Relaxed structures: CuCoS2

Films of CuCoS2 with (11-20) faces were cut to different thicknesses. Each has the bulk's composition, and bare surfaces. Indices refer to the conventional cell of the ordered crystal (R-3m). The in-plane lattice was held at the bulk's, and all atoms relaxed.

CuCoS2 (R-3m), relaxed in r2SCAN+rVV10:
{"group": "R-3m", "cell": {"a": 3.338, "c": 19.734}, "sites": [["Co", "3b", 0, 0, 0.5], ["Cu", "3a", 0, 0, 0], ["S", "6c", 0, 0, 0.1082]]}

The (11-20) surface of CuCoS2 (R-3m), 5.0 Å film, relaxed in r2SCAN:
12
Lattice="6.8616 -0.0016 0 -1.6409 5.5779 0 0 0 16.3189" pbc="T T F"
S 4.058 2.071 6.503
S 1.163 3.506 6.503
Co 3.431 -0.001 6.729
Cu -0.82 2.789 6.924
Cu 0 0 8.159
S 2 0.686 8.159
Co 2.61 2.788 8.159
S 3.221 4.89 8.159
Cu -0.82 2.789 9.395
Co 3.431 -0.001 9.59
S 4.058 2.071 9.816
S 1.163 3.506 9.816

The (11-20) surface of CuCoS2 (R-3m), 5.0 Å film, relaxed in PBEsol:
12
Lattice="6.7895 0 0 -1.6224 5.5148 0 0 0 16.3189" pbc="T T F"
S 4.003 2.043 6.54
S 1.164 3.471 6.54
Co 3.395 0 6.772
Cu -0.811 2.757 6.948
Cu 0 0 8.159
S 1.965 0.696 8.159
Co 2.584 2.757 8.159
S 3.203 4.819 8.159
Cu -0.811 2.757 9.371
Co 3.395 0 9.547
S 4.003 2.043 9.779
S 1.164 3.471 9.779

The (11-20) surface of CuCoS2 (R-3m), 5.0 Å film, relaxed in r2SCAN+rVV10:
12
Lattice="6.8537 0.0076 0 -1.6315 5.546 0 0 0 16.3189" pbc="T T F"
S 4.056 2.071 6.505
S 1.166 3.483 6.505
Co 3.427 0.004 6.729
Cu -0.816 2.773 6.931
Cu 0 0 8.159
S 1.997 0.682 8.159
Co 2.611 2.777 8.159
S 3.225 4.871 8.159
Cu -0.816 2.773 9.388
Co 3.427 0.004 9.59
S 4.056 2.071 9.814
S 1.166 3.483 9.814

The (11-20) surface of CuCoS2 (R-3m), 8.3 Å film, relaxed in r2SCAN:
20
Lattice="6.8616 -0.0016 0 -1.6409 5.5779 0 0 0 19.6378" pbc="T T F"
S 4.089 2.077 6.489
S 1.131 3.499 6.489
Co 3.431 -0.001 6.712
Cu -0.82 2.789 7.028
Cu 0 0 8.081
Co 2.61 2.788 8.112
S 2.039 0.646 8.182
S 3.182 4.93 8.182
Co 3.431 -0.001 9.819
S 3.982 2.196 9.819
Cu -0.82 2.789 9.819
S 1.238 3.38 9.819
S 2.039 0.646 11.456
Co 2.61 2.788 11.526
S 3.182 4.93 11.456
Cu 0 0 11.557
Cu -0.82 2.789 12.61
Co 3.431 -0.001 12.926
S 4.089 2.077 13.148
S 1.131 3.499 13.148

The (11-20) surface of CuCoS2 (R-3m), 8.3 Å film, relaxed in PBEsol:
20
Lattice="6.7895 0 0 -1.6224 5.5148 0 0 0 19.6378" pbc="T T F"
S 4.067 2.038 6.576
S 1.1 3.477 6.576
Co 3.395 0 6.76
Cu -0.811 2.757 7.212
Co 2.584 2.757 8.128
S 2.02 0.638 8.227
S 3.147 4.877 8.227
Cu 0 0 8.466
Co 3.395 0 9.819
S 3.917 2.168 9.819
Cu -0.811 2.757 9.819
S 1.251 3.346 9.819
Cu 0 0 11.172
S 2.02 0.638 11.411
S 3.147 4.877 11.411
Co 2.584 2.757 11.509
Cu -0.811 2.757 12.425
Co 3.395 0 12.878
S 4.067 2.038 13.062
S 1.1 3.477 13.062

The (11-20) surface of CuCoS2 (R-3m), 8.3 Å film, relaxed in r2SCAN+rVV10:
20
Lattice="6.8537 0.0076 0 -1.6315 5.546 0 0 0 19.6378" pbc="T T F"
S 4.094 2.076 6.504
S 1.128 3.477 6.504
Co 3.427 0.004 6.72
Cu -0.816 2.773 7.079
Cu 0 0 8.12
Co 2.611 2.777 8.117
S 2.036 0.643 8.19
S 3.186 4.911 8.19
Co 3.427 0.004 9.819
S 3.981 2.192 9.819
Cu -0.816 2.773 9.819
S 1.241 3.362 9.819
S 2.036 0.643 11.448
S 3.186 4.911 11.448
Cu 0 0 11.517
Co 2.611 2.777 11.521
Cu -0.816 2.773 12.559
Co 3.427 0.004 12.918
S 4.094 2.076 13.134
S 1.128 3.477 13.134

The (11-20) surface of CuCoS2 (R-3m), 11.6 Å film, relaxed in r2SCAN:
28
Lattice="6.8616 -0.0016 0 -1.6409 5.5779 0 0 0 22.9567" pbc="T T F"
S 4.082 2.076 6.461
S 1.139 3.5 6.461
Co 3.431 -0.001 6.695
Cu -0.82 2.789 6.952
Cu 0 0 8.099
Co 2.61 2.788 8.089
S 2.04 0.642 8.17
S 3.18 4.934 8.17
Cu -0.82 2.789 9.576
Co 3.431 -0.001 9.808
S 3.991 2.193 9.789
S 1.23 3.383 9.789
Cu 0 0 11.478
S 2.053 0.611 11.478
Co 2.61 2.788 11.478
S 3.168 4.965 11.478
Co 3.431 -0.001 13.149
S 3.991 2.193 13.167
S 1.23 3.383 13.167
Cu -0.82 2.789 13.381
S 2.04 0.642 14.787
S 3.18 4.934 14.787
Cu 0 0 14.858
Co 2.61 2.788 14.868
Cu -0.82 2.789 16.005
Co 3.431 -0.001 16.262
S 4.082 2.076 16.495
S 1.139 3.5 16.495

The (11-20) surface of CuCoS2 (R-3m), 11.6 Å film, relaxed in PBEsol:
28
Lattice="6.7895 0 0 -1.6224 5.5148 0 0 0 22.9567" pbc="T T F"
S 4.042 2.047 6.529
S 1.125 3.468 6.529
Co 3.395 0 6.756
Cu -0.811 2.757 7.064
Co 2.584 2.757 8.115
S 2.031 0.637 8.225
S 3.136 4.877 8.225
Cu 0 0 8.268
Cu -0.811 2.757 9.608
Co 3.395 0 9.82
S 3.933 2.167 9.807
S 1.234 3.348 9.807
Cu 0 0 11.478
S 2.046 0.612 11.478
Co 2.584 2.757 11.478
S 3.121 4.903 11.478
Co 3.395 0 13.136
S 3.933 2.167 13.15
S 1.234 3.348 13.15
Cu -0.811 2.757 13.349
Cu 0 0 14.689
S 2.031 0.637 14.731
S 3.136 4.877 14.731
Co 2.584 2.757 14.842
Cu -0.811 2.757 15.893
Co 3.395 0 16.201
S 4.042 2.047 16.428
S 1.125 3.468 16.428

The (11-20) surface of CuCoS2 (R-3m), 11.6 Å film, relaxed in r2SCAN+rVV10:
28
Lattice="6.8537 0.0076 0 -1.6315 5.546 0 0 0 22.9567" pbc="T T F"
S 4.085 2.076 6.482
S 1.137 3.478 6.482
Co 3.427 0.004 6.711
Cu -0.816 2.773 6.999
Cu 0 0 8.14
Co 2.611 2.777 8.102
S 2.037 0.639 8.186
S 3.185 4.915 8.186
Cu -0.816 2.773 9.606
Co 3.427 0.004 9.815
S 3.99 2.189 9.799
S 1.232 3.365 9.799
Cu 0 0 11.478
S 2.049 0.609 11.478
Co 2.611 2.777 11.478
S 3.173 4.944 11.478
Co 3.427 0.004 13.142
S 3.99 2.189 13.157
S 1.232 3.365 13.157
Cu -0.816 2.773 13.351
Cu 0 0 14.817
S 2.037 0.639 14.77
S 3.185 4.915 14.77
Co 2.611 2.777 14.855
Cu -0.816 2.773 15.958
Co 3.427 0.004 16.246
S 4.085 2.076 16.474
S 1.137 3.478 16.474

The (11-20) surface of CuCoS2 (R-3m), 14.9 Å film, relaxed in r2SCAN:
36
Lattice="6.8616 -0.0016 0 -1.6409 5.5779 0 0 0 26.2757" pbc="T T F"
S 4.084 2.076 6.445
S 1.137 3.5 6.445
Co 3.431 -0.001 6.678
Cu -0.82 2.789 6.944
Cu 0 0 8.074
Co 2.61 2.788 8.07
S 2.039 0.642 8.152
S 3.181 4.934 8.152
Cu -0.82 2.789 9.586
Co 3.431 -0.001 9.791
S 3.988 2.192 9.773
S 1.233 3.384 9.773
Cu 0 0 11.476
S 2.053 0.608 11.464
Co 2.61 2.788 11.454
S 3.168 4.968 11.464
Co 3.431 -0.001 13.138
S 3.992 2.186 13.138
Cu -0.82 2.789 13.138
S 1.229 3.391 13.138
Cu 0 0 14.799
S 2.053 0.608 14.812
Co 2.61 2.788 14.821
S 3.168 4.968 14.812
Co 3.431 -0.001 16.485
S 3.988 2.192 16.503
S 1.233 3.384 16.503
Cu -0.82 2.789 16.69
S 2.039 0.642 18.123
S 3.181 4.934 18.123
Cu 0 0 18.202
Co 2.61 2.788 18.205
Cu -0.82 2.789 19.331
Co 3.431 -0.001 19.598
S 4.084 2.076 19.83
S 1.137 3.5 19.83

The (11-20) surface of CuCoS2 (R-3m), 14.9 Å film, relaxed in PBEsol:
36
Lattice="6.7895 0 0 -1.6224 5.5148 0 0 0 26.2757" pbc="T T F"
S 4.048 2.046 6.545
S 1.119 3.469 6.545
Co 3.395 0 6.771
Cu -0.811 2.757 7.101
Co 2.584 2.757 8.123
S 2.03 0.637 8.238
S 3.137 4.878 8.238
Cu 0 0 8.377
Cu -0.811 2.757 9.666
Co 3.395 0 9.826
S 3.929 2.164 9.816
S 1.238 3.35 9.816
Cu 0 0 11.282
S 2.043 0.608 11.473
Co 2.584 2.757 11.469
S 3.124 4.907 11.473
Co 3.395 0 13.138
S 3.936 2.155 13.138
Cu -0.811 2.757 13.138
S 1.231 3.36 13.138
S 2.043 0.608 14.803
Co 2.584 2.757 14.806
S 3.124 4.907 14.803
Cu 0 0 14.993
Co 3.395 0 16.45
S 3.929 2.164 16.46
S 1.238 3.35 16.46
Cu -0.811 2.757 16.609
Cu 0 0 17.899
S 2.03 0.637 18.038
S 3.137 4.878 18.038
Co 2.584 2.757 18.153
Cu -0.811 2.757 19.175
Co 3.395 0 19.505
S 4.048 2.046 19.731
S 1.119 3.469 19.731

The (11-20) surface of CuCoS2 (R-3m), 14.9 Å film, relaxed in r2SCAN+rVV10:
36
Lattice="6.8537 0.0076 0 -1.6315 5.546 0 0 0 26.2757" pbc="T T F"
S 4.087 2.076 6.476
S 1.136 3.478 6.476
Co 3.427 0.004 6.703
Cu -0.816 2.773 7.003
Cu 0 0 8.125
Co 2.611 2.777 8.093
S 2.036 0.639 8.178
S 3.186 4.915 8.178
Cu -0.816 2.773 9.627
Co 3.427 0.004 9.807
S 3.988 2.187 9.792
S 1.234 3.366 9.792
Cu 0 0 11.47
S 2.048 0.606 11.472
Co 2.611 2.777 11.464
S 3.174 4.947 11.472
Co 3.427 0.004 13.138
S 3.993 2.18 13.138
Cu -0.816 2.773 13.138
S 1.229 3.373 13.138
Cu 0 0 14.805
S 2.048 0.606 14.804
Co 2.611 2.777 14.812
S 3.174 4.947 14.804
Co 3.427 0.004 16.469
S 3.988 2.187 16.483
S 1.234 3.366 16.483
Cu -0.816 2.773 16.649
S 2.036 0.639 18.098
S 3.186 4.915 18.098
Cu 0 0 18.151
Co 2.611 2.777 18.183
Cu -0.816 2.773 19.273
Co 3.427 0.004 19.572
S 4.087 2.076 19.8
S 1.136 3.478 19.8
